Relaxed structures: Hf3Ni2Ge3

The amount of Zr in Hf3Ni2Ge3 was varied, by putting it in place of one Hf atom (9-fold site) in cells of 32 and 16 atoms. In each cell the atoms and the lattice relaxed.

Hf3Ni2Ge3 (Cmcm), relaxed in PBEsol:
{"group": "Cmcm", "cell": {"a": 3.881, "b": 9.835, "c": 13.106}, "sites": [["Ge", "4c", 0, 0.1514, 0.25], ["Ge", "8f", 0, 0.1179, 0.5407], ["Hf", "4c", 0, 0.1375, 0.75], ["Hf", "8f", 0, 0.4277, 0.6171], ["Ni", "8f", 0, 0.2811, 0.0962]]}

Hf3Ni2Ge3 (Cmcm), relaxed in HSEsol:
{"group": "Cmcm", "cell": {"a": 3.871, "b": 9.831, "c": 13.056}, "sites": [["Ge", "4c", 0, 0.1564, 0.25], ["Ge", "8f", 0, 0.116, 0.5413], ["Hf", "4c", 0, 0.1353, 0.75], ["Hf", "8f", 0, 0.4263, 0.6178], ["Ni", "8f", 0, 0.2811, 0.0927]]}

Hf3Ni2Ge3 (Cmcm), relaxed in HSE06:
{"group": "Cmcm", "cell": {"a": 3.902, "b": 9.923, "c": 13.163}, "sites": [["Ge", "4c", 0, 0.1565, 0.25], ["Ge", "8f", 0, 0.1156, 0.5414], ["Hf", "4c", 0, 0.1349, 0.75], ["Hf", "8f", 0, 0.4264, 0.618], ["Ni", "8f", 0, 0.281, 0.0925]]}

Zr substituting for Hf (9-fold site) in Hf3Ni2Ge3 (Cmcm), 8.33% Zr, relaxed in r2SCAN:
32
Lattice="-1.9489 4.9588 0 5.8457 4.9584 0 -3.8973 0.0002 -13.182" pbc="T T T"
Ge -3.896 1.169 -12.65
Ge -1.949 6.117 -12.643
Ni -1.941 2.178 -11.936
Ni -0.005 7.134 -11.94
Hf -3.898 4.236 -11.641
Hf 0 4.236 -11.642
Ge -1.945 3.44 -9.887
Hf -1.951 6.314 -9.887
Zr 1.953 6.31 -9.887
Ge -0.004 8.388 -9.887
Hf -3.898 4.236 -8.132
Hf 0 4.236 -8.131
Ni -1.941 2.178 -7.837
Ni -0.005 7.134 -7.833
Ge -1.949 6.117 -7.13
Ge 1.95 6.128 -7.123
Ge -1.951 3.795 -6.046
Ge 1.949 3.798 -6.047
Ni -0.001 2.783 -5.338
Ni 1.946 7.746 -5.327
Hf 0.001 5.679 -5.045
Hf 3.897 5.679 -5.044
Ge 0 1.52 -3.298
Hf -1.95 3.604 -3.295
Hf 1.947 3.604 -3.296
Ge 1.948 6.479 -3.293
Hf -0.001 5.679 -1.547
Hf 3.898 5.679 -1.546
Ni -0.002 2.788 -1.264
Ni 1.948 7.742 -1.253
Ge 1.947 3.795 -0.545
Ge 3.897 8.756 -0.544

Zr substituting for Hf (9-fold site) in Hf3Ni2Ge3 (Cmcm), 8.33% Zr, relaxed in PBEsol:
32
Lattice="-1.9415 4.9227 0 5.8237 4.9223 0 -3.8826 0.0002 -13.1173" pbc="T T T"
Ge -3.881 1.166 -12.589
Ge -1.941 6.078 -12.584
Ni -1.934 2.161 -11.865
Ni -0.005 7.082 -11.868
Hf -3.883 4.209 -11.585
Hf 0 4.21 -11.585
Ge -1.938 3.431 -9.838
Hf -1.943 6.277 -9.838
Zr 1.945 6.274 -9.838
Ge -0.003 8.345 -9.838
Hf -3.883 4.209 -8.091
Hf 0 4.21 -8.091
Ni -1.934 2.161 -7.811
Ni -0.005 7.082 -7.808
Ge -1.941 6.078 -7.092
Ge 1.943 6.088 -7.087
Ge -1.943 3.762 -6.02
Ge 1.941 3.765 -6.022
Ni 0 2.765 -5.3
Ni 1.939 7.69 -5.291
Hf 0.001 5.634 -5.022
Hf 3.882 5.634 -5.022
Ge -0.001 1.491 -3.281
Hf -1.943 3.568 -3.279
Hf 1.94 3.568 -3.279
Ge 1.941 6.414 -3.278
Hf -0.001 5.634 -1.537
Hf 3.883 5.634 -1.536
Ni -0.002 2.768 -1.268
Ni 1.941 7.687 -1.259
Ge 1.939 3.761 -0.538
Ge 3.882 8.688 -0.537

Zr substituting for Hf (9-fold site) in Hf3Ni2Ge3 (Cmcm), 16.7% Zr, relaxed in r2SCAN:
16
Lattice="3.8963 0 0 1.9482 4.9686 0 0 0 13.1917" pbc="T T T"
Ge 3.896 1.16 0.533
Ni 1.948 2.186 1.228
Hf 3.896 4.242 1.54
Zr 3.896 1.354 3.298
Ge 1.948 3.437 3.298
Hf 3.896 4.242 5.056
Ni 1.948 2.186 5.368
Ge 3.896 1.16 6.063
Ge 1.948 3.811 7.146
Ni 3.896 2.789 7.851
Hf 1.948 0.721 8.148
Ge 3.896 1.525 9.894
Hf 1.948 3.612 9.894
Hf 1.948 0.721 11.64
Ni 3.896 2.789 11.936
Ge 1.948 3.811 12.641

Zr substituting for Hf (9-fold site) in Hf3Ni2Ge3 (Cmcm), 16.7% Zr, relaxed in PBEsol:
16
Lattice="3.8822 0 0 1.9411 4.9309 0 0 0 13.1237" pbc="T T T"
Ge 3.882 1.157 0.529
Ni 1.941 2.168 1.236
Hf 3.882 4.214 1.531
Zr 3.882 1.354 3.281
Ge 1.941 3.427 3.281
Hf 3.882 4.214 5.031
Ni 1.941 2.168 5.326
Ge 3.882 1.157 6.033
Ge 1.941 3.777 7.105
Ni 3.882 2.769 7.822
Hf 1.941 0.712 8.102
Ge 3.882 1.495 9.843
Hf 1.941 3.575 9.843
Hf 1.941 0.712 11.583
Ni 3.882 2.769 11.863
Ge 1.941 3.777 12.581

Zr substituting for Hf (9-fold site) in Hf3Ni2Ge3 (Cmcm), 16.7% Zr, relaxed in HSEsol:
16
Lattice="3.8676 0 0 1.9338 4.9322 0 0 0 13.0713" pbc="T T T"
Ge 3.868 1.14 0.535
Ni 1.934 2.168 1.188
Hf 3.868 4.205 1.536
Zr 3.868 1.335 3.268
Ge 1.934 3.384 3.268
Hf 3.868 4.205 4.999
Ni 1.934 2.168 5.347
Ge 3.868 1.14 6.001
Ge 1.934 3.795 7.082
Ni 3.868 2.767 7.745
Hf 1.934 0.723 8.081
Ge 3.868 1.544 9.803
Hf 1.934 3.597 9.803
Hf 1.934 0.723 11.526
Ni 3.868 2.767 11.862
Ge 1.934 3.795 12.524

Zr substituting for Hf (9-fold site) in Hf3Ni2Ge3 (Cmcm), 16.7% Zr, relaxed in HSE06:
16
Lattice="3.8995 0 0 1.9497 4.9773 0 0 0 13.1782" pbc="T T T"
Ge 3.899 1.147 0.541
Ni 1.95 2.188 1.196
Hf 3.899 4.242 1.551
Zr 3.899 1.343 3.295
Ge 1.95 3.411 3.295
Hf 3.899 4.242 5.038
Ni 1.95 2.188 5.394
Ge 3.899 1.147 6.048
Ge 1.95 3.833 7.141
Ni 3.899 2.793 7.805
Hf 1.95 0.731 8.148
Ge 3.899 1.562 9.884
Hf 1.95 3.635 9.884
Hf 1.95 0.731 11.619
Ni 3.899 2.793 11.962
Ge 1.95 3.833 12.626
